Relaxed structures: ZnIn2S2Se2

In ZnIn2S2Se2, one Se atom in 10 (site 2 of 2) was replaced by P, As or I. All runs used one cell of 35 atoms, in which the atoms and the lattice relaxed.

P substituting for Se (site 2 of 2) in ZnIn2S2Se2 (P1), 1 in 10, spin-polarized, relaxed in r2SCAN:
35
Lattice="-2.8394 -8.3397 5.7082 8.3923 -2.6618 5.677 -8.4128 2.9172 5.7539" pbc="T T T"
In -2.843 -0.068 2.913
Se -1.39 -3.963 4.152
S -4.272 -1.502 4.347
S 1.356 -1.453 4.272
In -0.014 -5.558 5.687
Zn -2.837 -2.713 5.735
Zn 2.788 -2.682 5.68
In -0.008 0.045 5.734
In -5.621 0.028 5.77
Zn -8.341 2.876 5.781
P 7.046 -4.037 7.04
S -1.539 -6.927 7.102
S -1.544 -1.328 7.131
S 4.076 -1.331 7.114
Se 1.569 -4.186 7.214
S -7.191 -1.318 7.159
Se -4.046 -4.218 7.266
Se -4.028 1.419 7.278
In -0.077 -8.304 8.565
In -5.69 -2.701 8.594
In -0.071 -2.701 8.587
Se -4.209 -6.704 9.923
Se 1.442 -6.684 9.907
Se -4.167 -1.086 9.933
Se 1.468 -1.046 9.879
S 4.163 -9.811 10.014
S -7.079 -4.184 10.026
S -1.461 -4.205 9.993
In 2.775 -8.3 11.435
Zn -5.669 -5.419 11.439
Zn -0.038 -5.396 11.416
In -2.812 -2.709 11.473
S -4.388 -4.05 12.852
Se -1.248 -6.907 12.951
In -2.902 -5.415 14.296

P substituting for Se (site 2 of 2) in ZnIn2S2Se2 (P1), 1 in 10, spin-polarized, relaxed in PBEsol:
35
Lattice="-2.8039 -8.2133 5.6175 8.2852 -2.6105 5.6015 -8.3043 2.8903 5.6895" pbc="T T T"
In -2.786 -0.084 2.857
Se -1.353 -3.843 4.034
S 1.305 -1.457 4.19
S -4.26 -1.503 4.26
In -0.016 -5.455 5.589
Zn -2.805 -2.66 5.644
Zn 2.757 -2.628 5.602
In -5.551 0.049 5.696
In -0.012 0.067 5.656
Zn -8.238 2.822 5.736
S -1.566 -6.782 7.009
P 7.058 -4.066 7.043
Se 1.582 -4.141 7.139
S -7.142 -1.251 7.091
S -1.571 -1.263 7.055
S 3.984 -1.271 7.054
Se -3.95 -4.173 7.194
Se -3.939 1.386 7.223
In -0.077 -8.161 8.435
In -5.603 -2.634 8.484
In -0.076 -2.642 8.476
Se -4.133 -6.547 9.74
Se 1.453 -6.519 9.737
Se 1.471 -0.96 9.721
S -1.485 -4.157 9.842
Se -4.069 -0.999 9.786
S 4.073 -9.702 9.865
S -7.021 -4.134 9.861
In 2.734 -8.152 11.28
Zn -5.596 -5.322 11.276
Zn -0.04 -5.292 11.262
In -2.756 -2.627 11.356
S -4.378 -3.942 12.704
Se -1.194 -6.82 12.803
In -2.872 -5.318 14.107

P substituting for Se (site 2 of 2) in ZnIn2S2Se2 (P1), 1 in 10, spin-polarized, relaxed in HSE06:
35
Lattice="-2.8489 -8.378 5.7151 8.4403 -2.6733 5.6948 -8.4552 2.941 5.7688" pbc="T T T"
In -2.863 -0.053 2.924
Se -1.395 -4.004 4.168
S 1.374 -1.428 4.298
S -4.281 -1.478 4.367
In -0.008 -5.583 5.703
Zn -2.846 -2.728 5.749
Zn 2.806 -2.697 5.697
In -5.648 0.033 5.786
In -0.006 0.052 5.754
Zn -8.381 2.911 5.782
P 7.046 -4.032 7.038
S -1.515 -6.97 7.11
S -1.523 -1.341 7.143
S 4.123 -1.339 7.124
Se 1.561 -4.202 7.233
S -7.195 -1.335 7.167
Se -4.087 -4.236 7.279
Se -4.072 1.434 7.298
In -0.069 -8.343 8.582
In -5.713 -2.712 8.613
In -0.062 -2.706 8.608
Se -4.229 -6.751 9.948
Se 1.449 -6.732 9.93
Se 1.476 -1.066 9.911
S 4.2 -9.819 10.037
S -1.453 -4.187 10.029
Se -4.195 -1.101 9.955
S -7.103 -4.168 10.06
Zn -0.031 -5.421 11.443
In 2.796 -8.331 11.458
Zn -5.693 -5.44 11.467
In -2.83 -2.709 11.492
S -4.378 -4.068 12.873
Se -1.272 -6.93 12.981
In -2.904 -5.421 14.328

As substituting for Se (site 2 of 2) in ZnIn2S2Se2 (P1), 1 in 10, spin-polarized, relaxed in r2SCAN:
35
Lattice="-2.8576 -8.3463 5.7068 8.3945 -2.6491 5.6716 -8.4258 2.9187 5.7718" pbc="T T T"
In -2.865 -0.071 2.934
Se -1.416 -3.96 4.153
S 1.35 -1.436 4.277
S -4.302 -1.5 4.369
In -0.011 -5.538 5.684
Zn -2.858 -2.711 5.744
Zn 2.787 -2.672 5.678
In -0.022 0.059 5.741
In -5.646 0.028 5.793
S -1.541 -6.906 7.097
As 7.141 -4.094 7.097
S -1.557 -1.324 7.133
S 4.075 -1.32 7.109
Se 1.566 -4.171 7.216
S -7.22 -1.325 7.169
Se -4.066 -4.22 7.276
Se -4.054 1.424 7.298
In -0.095 -8.297 8.568
In -5.713 -2.704 8.604
In -0.086 -2.697 8.591
Se -4.253 -6.699 9.939
Se 1.427 -6.681 9.911
Se -4.192 -1.086 9.944
Se 1.478 -1.041 9.86
S 4.153 -9.806 10.011
S -7.112 -4.178 10.039
S -1.482 -4.212 9.98
In 2.764 -8.296 11.439
Zn -0.062 -5.392 11.413
Zn -11.144 -5.429 11.462
Zn -5.711 -5.422 11.456
In -2.84 -2.723 11.476
S -4.429 -4.05 12.861
Se -1.278 -6.897 12.955
In -2.932 -5.403 14.301

As substituting for Se (site 2 of 2) in ZnIn2S2Se2 (P1), 1 in 10, spin-polarized, relaxed in PBEsol:
35
Lattice="-2.8161 -8.2183 5.6124 8.2907 -2.6015 5.5971 -8.3168 2.897 5.7032" pbc="T T T"
In -2.796 -0.092 2.863
Se -1.38 -3.84 4.031
S 1.304 -1.44 4.198
S -4.287 -1.496 4.274
In -0.012 -5.438 5.582
Zn -2.827 -2.651 5.648
Zn 2.761 -2.62 5.601
In -5.57 0.054 5.711
In -0.025 0.084 5.659
S -1.566 -6.763 7.004
Se 1.578 -4.128 7.138
As 7.183 -4.148 7.124
S -7.163 -1.258 7.094
S -1.582 -1.257 7.053
S 3.986 -1.263 7.051
Se -3.963 -4.172 7.198
Se -3.963 1.396 7.236
In -0.087 -8.154 8.434
In -5.616 -2.633 8.491
In -0.092 -2.638 8.475
Se -4.171 -6.538 9.748
Se 1.442 -6.516 9.738
Se 1.477 -0.956 9.702
S -1.503 -4.159 9.827
Se -4.088 -0.995 9.796
S 4.068 -9.697 9.862
S -7.049 -4.123 9.867
In 2.728 -8.147 11.281
Zn -11.008 -5.349 11.321
Zn -5.63 -5.319 11.284
Zn -0.059 -5.285 11.254
In -2.769 -2.628 11.361
S -4.412 -3.935 12.705
Se -1.219 -6.806 12.803
In -2.901 -5.304 14.102

As substituting for Se (site 2 of 2) in ZnIn2S2Se2 (P1), 1 in 10, spin-polarized, relaxed in HSE06:
35
Lattice="-2.8713 -8.3825 5.7115 8.4464 -2.6585 5.6851 -8.4747 2.9411 5.7865" pbc="T T T"
In -2.889 -0.056 2.947
Se -1.424 -3.997 4.165
S 1.369 -1.41 4.299
S -4.315 -1.475 4.389
In -0.009 -5.561 5.694
Zn 2.805 -2.686 5.691
Zn -2.871 -2.724 5.758
In -5.679 0.034 5.807
In -0.019 0.066 5.757
S -1.518 -6.947 7.101
As 7.14 -4.088 7.093
S -1.536 -1.335 7.141
S 4.125 -1.328 7.115
Se 1.555 -4.185 7.229
S -7.233 -1.34 7.175
Se -4.112 -4.234 7.287
Se -4.102 1.439 7.315
In -0.089 -8.333 8.581
In -5.744 -2.713 8.62
In -0.079 -2.701 8.608
Se 1.432 -6.727 9.931
Se 1.483 -1.058 9.888
S 4.193 -9.811 10.03
Se -4.281 -6.743 9.962
S -1.475 -4.195 10.009
Se -4.227 -1.102 9.963
S -7.142 -4.161 10.068
Zn -0.057 -5.415 11.437
In 2.786 -8.326 11.456
Zn -11.204 -5.436 11.475
Zn -5.742 -5.442 11.481
In -2.863 -2.727 11.487
S -4.425 -4.068 12.876
Se -1.307 -6.916 12.979
In -2.94 -5.408 14.329

I substituting for Se (site 2 of 2) in ZnIn2S2Se2 (P1), 1 in 10, relaxed in r2SCAN:
35
Lattice="-2.8578 -8.4343 5.8017 8.489 -2.718 5.7531 -8.5049 2.9315 5.801" pbc="T T T"
In -3.097 0.171 3.096
Se -1.402 -4.061 4.295
S 1.39 -1.468 4.345
S -4.301 -1.521 4.44
Zn 2.802 -2.74 5.73
In 0.023 -5.634 5.806
Zn -2.846 -2.753 5.833
In -0.01 0.015 5.805
In -5.711 -0.032 5.891
S 4.115 -1.339 7.114
S -1.52 -7.019 7.221
S -7.274 -1.415 7.25
S -1.538 -1.371 7.221
Se -4.091 -4.268 7.349
Se 1.628 -4.234 7.299
I 7.225 -4.226 7.284
Se -4.096 1.406 7.357
In -0.065 -8.425 8.706
In -5.779 -2.793 8.682
In -0.044 -2.756 8.654
Se 1.467 -6.793 10.029
Se -4.255 -1.122 9.992
Se 1.53 -1.149 9.999
S 4.255 -9.929 10.114
Se -4.241 -6.756 10.109
S -1.38 -4.312 10.086
S -7.124 -4.258 10.194
Zn -11.123 -5.339 11.427
In -3.032 -2.959 11.367
In 2.851 -8.405 11.546
Zn -5.748 -5.501 11.644
Zn -0.011 -5.531 11.558
Se -1.261 -7.004 13.106
S -4.445 -4.128 13.051
In -2.893 -5.488 14.453

I substituting for Se (site 2 of 2) in ZnIn2S2Se2 (P1), 1 in 10, relaxed in PBEsol:
35
Lattice="-2.8203 -8.3346 5.726 8.3829 -2.6771 5.6935 -8.3849 2.8927 5.7233" pbc="T T T"
In -3.056 0.171 3.057
Se -1.348 -3.974 4.208
S 1.35 -1.488 4.271
S -4.271 -1.545 4.354
In 0.019 -5.567 5.742
Zn 2.77 -2.712 5.664
In -0.006 0.018 5.738
Zn -2.807 -2.724 5.756
In -5.634 -0.027 5.814
S 4.018 -1.285 7.053
S -1.543 -6.913 7.159
Se 1.647 -4.213 7.245
I 7.176 -4.188 7.226
S -7.21 -1.379 7.179
S -1.556 -1.329 7.155
Se -3.991 -4.254 7.284
Se -3.987 1.353 7.293
In -0.055 -8.322 8.599
In -5.692 -2.763 8.574
In -0.037 -2.714 8.555
Se -4.149 -1.069 9.833
Se 1.557 -1.086 9.843
Se 1.488 -6.661 9.871
Se -4.139 -6.64 9.937
S -1.39 -4.288 9.948
S 4.169 -9.835 9.972
S -7.05 -4.248 10.044
In -2.983 -2.9 11.247
Zn -10.983 -5.284 11.282
In 2.814 -8.289 11.412
Zn -0.003 -5.463 11.42
Zn -5.655 -5.444 11.491
S -4.412 -4.053 12.911
Se -1.191 -6.955 12.976
In -2.838 -5.421 14.275

I substituting for Se (site 2 of 2) in ZnIn2S2Se2 (P1), 1 in 10, relaxed in HSE06:
35
Lattice="-2.8782 -8.4835 5.7893 8.5382 -2.7182 5.7581 -8.5501 2.9608 5.8138" pbc="T T T"
In -3.092 0.17 3.098
Se -1.426 -4.11 4.288
S -4.316 -1.485 4.442
S 1.408 -1.426 4.364
Zn 2.819 -2.749 5.733
In 0.024 -5.654 5.799
Zn -2.861 -2.766 5.829
In -0.009 0.035 5.815
In -5.744 -0.017 5.893
S 4.174 -1.353 7.127
S -1.493 -7.063 7.205
S -7.293 -1.425 7.23
S -1.517 -1.381 7.21
Se -4.147 -4.274 7.345
Se 1.609 -4.245 7.296
I 7.262 -4.226 7.313
Se -4.149 1.431 7.36
In -0.059 -8.466 8.7
In -5.811 -2.781 8.685
In -0.042 -2.76 8.659
Se 1.471 -6.85 10.034
Se 1.523 -1.156 10.015
Se -4.292 -1.123 9.997
S 4.284 -9.948 10.134
Se -4.283 -6.808 10.108
S -1.381 -4.289 10.093
S -7.161 -4.228 10.197
Zn -11.183 -5.366 11.44
In -3.042 -2.944 11.385
In 2.867 -8.437 11.557
Zn -5.79 -5.516 11.645
Zn -0.016 -5.55 11.551
S -4.453 -4.154 13.049
Se -1.303 -7.019 13.102
In -2.92 -5.502 14.464
